Relaxed structures: Ge3Si

Biaxial strain was applied to Ge3Si in the (0001) plane. Positive strain is tensile. The atoms and the rest of the lattice relaxed, so that the only stress is the imposed one.

Ge3Si (P3m1), -1.5% biaxial strain in the (0001) plane, relaxed in PBE (VASP):
{"group": "P3m1", "cell": {"a": 3.944, "c": 13.195}, "sites": [["Ge", "1a", 0, 0, 0.0974], ["Ge", "1a", 0, 0, 0.5879], ["Ge", "1a", 0, 0, 0.9094], ["Ge", "1b", "1/3", "2/3", 0.6545], ["Ge", "1b", "1/3", "2/3", 0.8433], ["Ge", "1c", "2/3", "1/3", 0.3437], ["Si", "1a", 0, 0, 0.4052], ["Si", "1c", "2/3", "1/3", 0.1586]]}

Ge3Si (P3m1), -3% biaxial strain in the (0001) plane, relaxed in PBE (VASP):
{"group": "P3m1", "cell": {"a": 3.884, "c": 13.261}, "sites": [["Ge", "1a", 0, 0, 0.0968], ["Ge", "1a", 0, 0, 0.5872], ["Ge", "1a", 0, 0, 0.9102], ["Ge", "1b", "1/3", "2/3", 0.6552], ["Ge", "1b", "1/3", "2/3", 0.8426], ["Ge", "1c", "2/3", "1/3", 0.3429], ["Si", "1a", 0, 0, 0.4058], ["Si", "1c", "2/3", "1/3", 0.1593]]}

Ge3Si (P3m1), -4.5% biaxial strain in the (0001) plane, relaxed in PBE (VASP):
{"group": "P3m1", "cell": {"a": 3.824, "c": 13.336}, "sites": [["Ge", "1a", 0, 0, 0.0961], ["Ge", "1a", 0, 0, 0.5864], ["Ge", "1a", 0, 0, 0.911], ["Ge", "1b", "1/3", "2/3", 0.6561], ["Ge", "1b", "1/3", "2/3", 0.8418], ["Ge", "1c", "2/3", "1/3", 0.3421], ["Si", "1a", 0, 0, 0.4064], ["Si", "1c", "2/3", "1/3", 0.16]]}

Ge3Si (P3m1), -4.5% biaxial strain in the (0001) plane, other dimensions held, relaxed in PBE (VASP):
{"group": "P3m1", "cell": {"a": 3.824, "c": 13.136}, "sites": [["Ge", "1a", 0, 0, 0.0964], ["Ge", "1a", 0, 0, 0.5869], ["Ge", "1a", 0, 0, 0.9106], ["Ge", "1b", "1/3", "2/3", 0.6558], ["Ge", "1b", "1/3", "2/3", 0.8422], ["Ge", "1c", "2/3", "1/3", 0.3425], ["Si", "1a", 0, 0, 0.406], ["Si", "1c", "2/3", "1/3", 0.1595]]}
